Relaxed structures: In7P2As2Sb3

One point defect at a time was put into In7P2As2Sb3: As vacancy (site 1 of 2); In vacancy (site 1 of 7); In vacancy (site 6 of 7). The perfect cell has 28 atoms. Its lattice was held, and the atoms relaxed.

In7P2As2Sb3 (P1), relaxed in r2SCAN:
28
Lattice="0 -8.8385 0 9.583 -2.2096 0.0108 -4.0237 -4.4192 10.0339" pbc="T T T"
As 0.046 -8.839 0.101
As 0.046 -4.42 0.101
In 8.201 -8.839 0.599
In 8.201 -4.42 0.599
P 3.6 -6.629 1.452
P 3.6 -2.21 1.452
In 2.206 -8.839 1.656
In 2.206 -4.42 1.656
P 6.963 -8.838 2.864
P 6.963 -4.418 2.864
In 5.573 -11.048 3.15
In 5.573 -6.628 3.15
Sb 0.969 -8.838 4.183
Sb 0.969 -4.418 4.183
In -0.703 -11.048 4.56
In -0.703 -6.628 4.56
As 4.546 -11.048 5.629
As 4.546 -6.629 5.629
In 3.101 -8.838 6.007
In 3.101 -4.419 6.007
Sb -1.584 -11.048 7.229
Sb -1.584 -6.629 7.229
In 6.328 -11.049 7.59
In 6.328 -6.629 7.59
Sb 2.166 -13.258 8.662
Sb 2.166 -8.838 8.662
In 0.519 -11.048 9.106
In 0.519 -6.629 9.106

A neutral As vacancy (site 1 of 2) in In7P2As2Sb3 (P1), 28-atom cell, relaxed in r2SCAN:
27
Lattice="0 -8.8385 0 9.583 -2.2096 0.0108 -4.0237 -4.4192 10.0339" pbc="T T T"
As 0.12 -4.361 0.042
In 8.306 -4.273 0.362
In 7.938 -8.395 0.643
In 2.063 -8.826 1.361
P 3.576 -2.205 1.433
P 3.606 -6.636 1.471
In 2.239 -4.432 1.686
P 7.042 -4.38 2.713
P 6.935 -8.798 2.924
In 5.575 -11.072 3.112
In 5.567 -6.548 3.239
Sb 0.924 -8.846 4.038
Sb 1.007 -4.405 4.218
In -0.742 -11.067 4.575
In -0.679 -6.599 4.585
As 4.569 -11.046 5.597
In 3.15 -8.77 5.835
As 4.758 -6.638 5.849
In 3.208 -4.477 5.988
Sb -1.7 -11.308 7.288
Sb -1.613 -6.634 7.263
In 6.427 -11.152 7.512
In -3.339 -4.652 8.404
Sb 2.165 -8.89 8.51
Sb 2.131 -13.309 8.617
In 0.485 -11.048 9.096
In 0.517 -6.729 9.101

A neutral As vacancy (site 1 of 2) in In7P2As2Sb3 (P1), 28-atom cell, relaxed in PBEsol:
27
Lattice="0 -8.8004 0 9.5267 -2.2001 0.0118 -3.9989 -4.4002 9.9814" pbc="T T T"
As 0.129 -4.341 0.022
In 8.248 -4.274 0.373
In 7.939 -8.413 0.622
In 2.028 -8.78 1.392
P 3.545 -2.179 1.422
P 3.579 -6.612 1.457
In 2.233 -4.406 1.662
P 6.997 -4.36 2.699
P 6.9 -8.767 2.894
In 5.541 -11.017 3.092
In 5.545 -6.528 3.198
Sb 0.905 -8.8 4.056
Sb 1.005 -4.378 4.186
In -0.749 -11.024 4.562
In -0.687 -6.552 4.568
As 4.546 -10.994 5.568
In 3.155 -8.713 5.803
As 4.786 -6.604 5.827
In 3.208 -4.469 5.938
Sb -1.634 -6.559 7.23
Sb -1.707 -11.308 7.259
In 6.422 -11.109 7.456
In 6.13 -6.829 8.443
Sb 2.15 -8.842 8.461
Sb 2.134 -13.257 8.553
In 0.49 -11.009 9.043
In 0.503 -6.685 9.043

A neutral In vacancy (site 1 of 7) in In7P2As2Sb3 (P1), 28-atom cell, relaxed in r2SCAN:
27
Lattice="0 -8.8385 0 9.583 -2.2096 0.0108 -4.0237 -4.4192 10.0339" pbc="T T T"
As 9.393 -10.89 0.065
As 9.468 -6.724 0.086
In 8.242 -4.409 0.536
P 3.535 -6.628 1.438
P 3.527 -2.188 1.404
In 2.059 -8.813 1.552
In 2.107 -4.424 1.582
P 6.876 -8.836 2.655
P 6.919 -4.426 2.812
In 5.528 -11.02 3.116
In 5.538 -6.669 3.132
Sb 0.945 -8.843 4.156
Sb 1.027 -4.418 4.245
In -0.791 -6.61 4.351
In -0.759 -11.073 4.532
As 4.549 -6.63 5.647
As 4.605 -11.053 5.676
In 3.112 -8.855 5.999
In 3.144 -4.421 6.222
Sb -1.528 -11.112 7.248
Sb -1.458 -6.586 7.154
In 6.419 -11.017 7.668
In 6.307 -6.697 7.654
Sb 2.135 -8.848 8.651
Sb 2.671 -13.252 9.123
In 0.638 -6.501 9.127
In 0.62 -11.18 9.159

A neutral In vacancy (site 1 of 7) in In7P2As2Sb3 (P1), 28-atom cell, relaxed in PBEsol:
27
Lattice="0 -8.8004 0 9.5267 -2.2001 0.0118 -3.9989 -4.4002 9.9814" pbc="T T T"
As 9.274 -10.803 0.061
As 9.354 -6.742 0.079
In 8.192 -4.393 0.521
P 3.495 -6.601 1.424
P 3.475 -2.172 1.375
In 2.017 -8.765 1.547
In 2.068 -4.409 1.569
P 6.834 -8.806 2.547
P 6.864 -4.412 2.781
In 5.476 -10.976 3.076
In 5.5 -6.649 3.093
Sb 0.92 -8.807 4.144
Sb 1.036 -4.396 4.246
In -0.8 -6.567 4.29
In -0.773 -2.237 4.504
As 4.597 -11.008 5.644
As 4.523 -6.606 5.605
In 3.099 -8.825 5.968
In 3.144 -4.403 6.258
Sb -1.427 -6.54 7.104
Sb -1.506 -11.079 7.222
In 6.41 -10.959 7.639
In 6.261 -6.673 7.618
Sb 2.105 -8.805 8.603
In 0.644 -11.175 9.119
In 0.666 -6.414 9.076
Sb 2.833 -13.184 9.241

A neutral In vacancy (site 6 of 7) in In7P2As2Sb3 (P1), 28-atom cell, relaxed in r2SCAN:
27
Lattice="0 -8.8385 0 9.583 -2.2096 0.0108 -4.0237 -4.4192 10.0339" pbc="T T T"
As 0.094 -8.827 0.102
As 0.087 -4.398 0.089
In 8.204 -4.404 0.598
In 8.198 -8.832 0.656
P 3.611 -6.635 1.489
P 3.548 -2.219 1.51
In 2.178 -8.823 1.804
In 2.174 -4.46 1.784
P 6.989 -4.409 2.881
P 7.119 -8.83 2.985
In 5.64 -10.974 3.129
In 5.654 -6.694 3.145
Sb 0.745 -8.448 4.269
Sb 0.751 -4.81 4.288
In -0.579 -11.053 4.509
As 4.501 -11.043 5.604
As 4.581 -6.633 5.635
In 3.034 -8.814 5.914
In 3.059 -4.455 5.941
Sb -1.401 -6.632 6.878
Sb -1.576 -11.033 7.191
In 6.368 -10.968 7.526
In 6.418 -6.725 7.563
Sb 2.154 -8.812 8.646
Sb 2.152 -13.291 8.665
In 0.49 -11.051 9.119
In 0.379 -6.64 9.092

A neutral In vacancy (site 6 of 7) in In7P2As2Sb3 (P1), 28-atom cell, relaxed in PBEsol:
27
Lattice="0 -8.8004 0 9.5267 -2.2001 0.0118 -3.9989 -4.4002 9.9814" pbc="T T T"
As 0.107 -8.789 0.097
As 0.101 -4.377 0.085
In 8.162 -4.385 0.601
In 8.156 -8.792 0.664
P 3.599 -6.611 1.505
P 3.529 -2.203 1.513
In 2.161 -8.781 1.821
In 2.166 -4.443 1.801
P 6.948 -4.39 2.872
P 7.156 -8.797 3.032
In 5.625 -10.914 3.112
In 5.647 -6.683 3.135
Sb 0.664 -8.337 4.259
Sb 0.689 -4.853 4.278
In -0.56 -11.009 4.477
As 4.449 -10.987 5.561
As 4.552 -6.605 5.604
In 2.983 -8.764 5.863
In 3.018 -4.441 5.899
Sb -1.342 -6.614 6.747
Sb -1.568 -10.982 7.147
In 6.33 -10.9 7.468
In 6.402 -6.723 7.509
Sb 2.142 -13.241 8.626
Sb 2.138 -8.769 8.601
In 0.352 -6.612 9.036
In 0.482 -11.007 9.08
